Crystal record: CuCd2Sn3O6 (P4mm)

This crystal was derived from MgCd2Sn3O6 (P4mm; itself made from SnO by substitution) by replacing Mg by Cu.

How was it computed?
r2SCAN+rVV10: meta-GGA DFT (VASP), gave the structure
rev-vdW-DF2: plane-wave DFT (VASP), relaxed for itself

Computing times, on virtual CPUs of a shared Intel Xeon server
Method | k-points | One run
r2SCAN+rVV10 (VASP) | 9×9×3 | 4.7 min on 12 CPUs
rev-vdW-DF2 (VASP) | 9×9×3 | 2.9 min on 8 CPUs
r2SCAN (VASP) | 9×9×3 | 7 min on 4 CPUs
One run is the wall time to compute the 12-atom cell from scratch, at fixed geometry with those k-points, plus any analysis of its bands, orbitals and charges, which differs between methods.

A machine-learned potential finds that this structure, once disturbed, distorts and gains at least 109 meV per atom. The density of states is a broadened average over interpolated bands, and can be 20% or more from the value at the Fermi level itself.

What does the calculation predict?
Formation energy (eV/atom): r2SCAN+rVV10 gives −1.059, rev-vdW-DF2 gives −1.034
Volume per atom (Å³): r2SCAN+rVV10 gives 16.10, rev-vdW-DF2 gives 16.65
Density of states within 0.4 eV of E_F (states/eV per atom): r2SCAN+rVV10 gives 0.15, rev-vdW-DF2 gives 0.15

It has no band gap in r2SCAN+rVV10, and the states at the Fermi level are mainly Cu d and O p.

Where are the atoms?
The crystal is tetragonal (P4mm). Its primitive cell in POSCAR format:
CuCd2Sn3O6
1.0
3.8666 0 0
0 3.8666 0
0 0 12.9259
O Cu Cd Sn
6 1 2 3
Direct
0.5 0 0.9884
0 0.5 0.9884
0.5 0 0.344
0 0.5 0.344
0.5 0 0.6905
0 0.5 0.6905
0 0 0.7085
0.5 0.5 0.2603
0.5 0.5 0.606
0 0 0.0686
0 0 0.4211
0.5 0.5 0.8899